Relaxed structures: Nb3Sn

Biaxial strain was applied to Nb3Sn in the (110) plane. Positive strain is tensile. The atoms and the rest of the lattice relaxed, so that the only stress is the imposed one.

Nb3Sn (Pm-3n), relaxed in HSE12s (doubtful: the cell's symmetry or starting geometry may have kept it from a lower structure):
{"group": "Pm-3n", "cell": {"a": 5.282}, "sites": [["Nb", "6c", 0, 0.5, 0.25], ["Sn", "2a", 0, 0, 0]]}

Nb3Sn (Pm-3n), -1% biaxial strain in the (110) plane, relaxed in r2SCAN:
{"group": "Cccm", "cell": {"a": 7.426, "b": 7.613, "c": 5.251}, "sites": [["Nb", "4b", 0, 0.5, 0.25], ["Nb", "8l", 0.1265, 0.1192, 0.5], ["Sn", "4e", 0.25, 0.25, 0]]}

Nb3Sn (Pm-3n), -1% biaxial strain in the (110) plane, relaxed in PBEsol:
{"group": "Cccm", "cell": {"a": 7.362, "b": 7.545, "c": 5.206}, "sites": [["Nb", "4b", 0, 0.5, 0.25], ["Nb", "8l", 0.1265, 0.1196, 0.5], ["Sn", "4e", 0.25, 0.25, 0]]}

Nb3Sn (Pm-3n), -1% biaxial strain in the (110) plane, relaxed in HSE06:
{"group": "Cccm", "cell": {"a": 7.4, "b": 7.601, "c": 5.233}, "sites": [["Nb", "4b", 0, 0.5, 0.25], ["Nb", "8l", 0.1271, 0.1173, 0.5], ["Sn", "4e", 0.25, 0.25, 0]]}

Nb3Sn (Pm-3n), -1% biaxial strain in the (110) plane, relaxed in HSE12s:
{"group": "Cccm", "cell": {"a": 7.396, "b": 7.595, "c": 5.229}, "sites": [["Nb", "4b", 0, 0.5, 0.25], ["Nb", "8l", 0.1272, 0.1178, 0.5], ["Sn", "4e", 0.25, 0.25, 0]]}

Nb3Sn (Pm-3n), -2% biaxial strain in the (110) plane, relaxed in r2SCAN:
{"group": "Cccm", "cell": {"a": 7.351, "b": 7.694, "c": 5.198}, "sites": [["Nb", "4b", 0, 0.5, 0.25], ["Nb", "8l", 0.1281, 0.1173, 0.5], ["Sn", "4e", 0.25, 0.25, 0]]}

Nb3Sn (Pm-3n), -2% biaxial strain in the (110) plane, relaxed in PBEsol:
{"group": "Cccm", "cell": {"a": 7.288, "b": 7.625, "c": 5.153}, "sites": [["Nb", "4b", 0, 0.5, 0.25], ["Nb", "8l", 0.128, 0.1178, 0.5], ["Sn", "4e", 0.25, 0.25, 0]]}

Nb3Sn (Pm-3n), -2% biaxial strain in the (110) plane, relaxed in HSE06:
{"group": "Cccm", "cell": {"a": 7.326, "b": 7.668, "c": 5.18}, "sites": [["Nb", "4b", 0, 0.5, 0.25], ["Nb", "8l", 0.1279, 0.1162, 0.5], ["Sn", "4e", 0.25, 0.25, 0]]}

Nb3Sn (Pm-3n), -2% biaxial strain in the (110) plane, relaxed in HSE12s:
{"group": "Cccm", "cell": {"a": 7.321, "b": 7.663, "c": 5.177}, "sites": [["Nb", "4b", 0, 0.5, 0.25], ["Nb", "8l", 0.1281, 0.1166, 0.5], ["Sn", "4e", 0.25, 0.25, 0]]}

Nb3Sn (Pm-3n), -3% biaxial strain in the (110) plane, relaxed in r2SCAN:
{"group": "Cccm", "cell": {"a": 7.276, "b": 7.77, "c": 5.145}, "sites": [["Nb", "4b", 0, 0.5, 0.25], ["Nb", "8l", 0.1292, 0.1162, 0.5], ["Sn", "4e", 0.25, 0.25, 0]]}

Nb3Sn (Pm-3n), -3% biaxial strain in the (110) plane, relaxed in PBEsol:
{"group": "Cccm", "cell": {"a": 7.214, "b": 7.702, "c": 5.101}, "sites": [["Nb", "4b", 0, 0.5, 0.25], ["Nb", "8l", 0.1291, 0.1167, 0.5], ["Sn", "4e", 0.25, 0.25, 0]]}

Nb3Sn (Pm-3n), -3% biaxial strain in the (110) plane, relaxed in HSE06:
{"group": "Cccm", "cell": {"a": 7.251, "b": 7.738, "c": 5.127}, "sites": [["Nb", "4b", 0, 0.5, 0.25], ["Nb", "8l", 0.1287, 0.1152, 0.5], ["Sn", "4e", 0.25, 0.25, 0]]}

Nb3Sn (Pm-3n), -3% biaxial strain in the (110) plane, relaxed in HSE12s:
{"group": "Cccm", "cell": {"a": 7.246, "b": 7.733, "c": 5.124}, "sites": [["Nb", "4b", 0, 0.5, 0.25], ["Nb", "8l", 0.1289, 0.1156, 0.5], ["Sn", "4e", 0.25, 0.25, 0]]}

Nb3Sn (Pm-3n), -3% biaxial strain in the (110) plane, other dimensions held, relaxed in r2SCAN:
{"group": "Cccm", "cell": {"a": 7.276, "b": 7.501, "c": 5.145}, "sites": [["Nb", "4b", 0, 0.5, 0.25], ["Nb", "8l", 0.1265, 0.1191, 0.5], ["Sn", "4e", 0.25, 0.25, 0]]}

Nb3Sn (Pm-3n), -3% biaxial strain in the (110) plane, other dimensions held, relaxed in PBEsol:
{"group": "Cccm", "cell": {"a": 7.214, "b": 7.437, "c": 5.101}, "sites": [["Nb", "4b", 0, 0.5, 0.25], ["Nb", "8l", 0.1267, 0.1196, 0.5], ["Sn", "4e", 0.25, 0.25, 0]]}

Nb3Sn (Pm-3n), -3% biaxial strain in the (110) plane, other dimensions held, relaxed in HSE06:
{"group": "Cccm", "cell": {"a": 7.251, "b": 7.475, "c": 5.127}, "sites": [["Nb", "4b", 0, 0.5, 0.25], ["Nb", "8l", 0.1269, 0.1173, 0.5], ["Sn", "4e", 0.25, 0.25, 0]]}

Nb3Sn (Pm-3n), -3% biaxial strain in the (110) plane, other dimensions held, relaxed in HSE12s:
{"group": "Cccm", "cell": {"a": 7.246, "b": 7.47, "c": 5.124}, "sites": [["Nb", "4b", 0, 0.5, 0.25], ["Nb", "8l", 0.127, 0.1177, 0.5], ["Sn", "4e", 0.25, 0.25, 0]]}
